Relaxed structures: NaBr

In NaBr, a fraction x of the Na atoms was replaced by K. Every composition used one cell of 8 atoms with 4 of these sites, and the atoms and the lattice relaxed.

NaBr (Fm-3m), relaxed in r2SCAN+rVV10 (VASP):
{"group": "Fm-3m", "cell": {"a": 5.898}, "sites": [["Br", "4b", 0, 0, 0.5], ["Na", "4a", 0, 0, 0]]}

KNa3Br4 (Pm-3m), relaxed in PBEsol (VASP):
{"group": "Pm-3m", "cell": {"a": 6.124}, "sites": [["Br", "1b", 0.5, 0.5, 0.5], ["Br", "3d", 0, 0, 0.5], ["K", "1a", 0, 0, 0], ["Na", "3c", 0, 0.5, 0.5]]}

KNa3Br4 (Pm-3m), relaxed in LDA (GPAW):
{"group": "Pm-3m", "cell": {"a": 5.98}, "sites": [["Br", "1b", 0.5, 0.5, 0.5], ["Br", "3d", 0, 0, 0.5], ["K", "1a", 0, 0, 0], ["Na", "3c", 0, 0.5, 0.5]]}

KNa3Br4 (Pm-3m), relaxed in r2SCAN+rVV10 (VASP):
{"group": "Pm-3m", "cell": {"a": 6.085}, "sites": [["Br", "1b", 0.5, 0.5, 0.5], ["Br", "3d", 0, 0, 0.5], ["K", "1a", 0, 0, 0], ["Na", "3c", 0, 0.5, 0.5]]}

KNa3Br4 (Pm-3m), relaxed in PBE (CP2K):
{"group": "Pm-3m", "cell": {"a": 6.26}, "sites": [["Br", "1b", 0.5, 0.5, 0.5], ["Br", "3d", 0, 0, 0.5], ["K", "1a", 0, 0, 0], ["Na", "3c", 0, 0.5, 0.5]]}

KNaBr2 (P4/mmm), relaxed in PBEsol (VASP):
{"group": "P4/mmm", "cell": {"a": 4.448, "c": 6.288}, "sites": [["Br", "1b", 0, 0, 0.5], ["Br", "1c", 0.5, 0.5, 0], ["K", "1a", 0, 0, 0], ["Na", "1d", 0.5, 0.5, 0.5]]}

K3NaBr4 (Pm-3m), relaxed in PBEsol (VASP):
{"group": "Pm-3m", "cell": {"a": 6.432}, "sites": [["Br", "1a", 0, 0, 0], ["Br", "3c", 0, 0.5, 0.5], ["K", "3d", 0, 0, 0.5], ["Na", "1b", 0.5, 0.5, 0.5]]}

KBr (Fm-3m), relaxed in r2SCAN+rVV10 (VASP):
{"group": "Fm-3m", "cell": {"a": 6.545}, "sites": [["Br", "4b", 0, 0, 0.5], ["K", "4a", 0, 0, 0]]}

KBr (Fm-3m), relaxed in PBE (CP2K):
{"group": "Fm-3m", "cell": {"a": 6.729}, "sites": [["Br", "4b", 0, 0, 0.5], ["K", "4a", 0, 0, 0]]}
